Orthorhombic TlPbI3 from first principles

TlPbI3 was derived from CsPbBr3 (Pnma) by replacing Cs by Tl, then replacing Br by I.

How was it computed?
r2SCAN: meta-GGA DFT (VASP), gave the structure
G0W0@r2SCAN: many-body GW (VASP), at the r2SCAN geometry
PBEsol: plane-wave DFT (GPAW), relaxed for itself

Computing times, on virtual CPUs of a shared Intel Xeon server
Method | k-points | One run
r2SCAN (VASP) | 3×5×1 | not given
r2SCAN (GPAW) | 3×5×1 | 39 min on 8 CPUs
PBEsol (GPAW) | 3×5×1 | 6.1 min on 6 CPUs
LAK (VASP) | 3×5×1 | not given
SCAN+rVV10 (VASP) | 3×5×1 | not given
r2SCAN0 (VASP) | 2×3×1 | not given
HSE06 (VASP) | 2×3×1 | not given
G0W0@r2SCAN (VASP) | 2×4×1 | not given
evGW0@PBEsol (VASP) | 1×2×1 | not given
One run is the wall time to compute the 20-atom cell from scratch, at fixed geometry with those k-points, plus any analysis of its bands, orbitals and charges, which differs between methods.

The G0W0@r2SCAN gap is rough, as its basis and k-mesh aren't fully converged. Spin-orbit coupling is left out of the properties listed below, though the crystal holds I, Pb and Tl. The formation energy's elemental references include the I2 molecule.

What does the calculation predict?
Property | r2SCAN | G0W0@r2SCAN | PBEsol
Band gap (eV) | 2.69 | 3.27 | 2.11
Formation energy (eV/atom) | −0.908 | n/a | −0.798
Volume per atom (Å³) | 41.83 | n/a | 38.75
Harmonic-mean electron mass (m_e) | 0.347 | n/a | 0.291

In r2SCAN the gap is indirect; the valence edge is mainly I p. The self-consistent evGW0@PBEsol in the program VASP gives a band gap of 3.18 eV.

What has been measured?
A sample of this composition has been made, with a cell that fits Cmcm (Conrad et al., 2026).

What is known of its stability?
At 0 K, the machine-learned potential PET-MAD-S 1.6 finds no imaginary vibration in a supercell of 40 atoms.

Where are the atoms?
The crystal is orthorhombic, Pnma (No. 62), with a = 10.186 Å, b = 4.682 Å, c = 17.544 Å. Its sites are I 4c (0.1617, 1/4, 0.2055), 4c (0.3458, 1/4, 0.4597), 4c (0.0055, 3/4, 0.3883); Tl 4c (0.1291, 1/4, 0.8017); Pb 4c (0.3092, 1/4, 0.0474).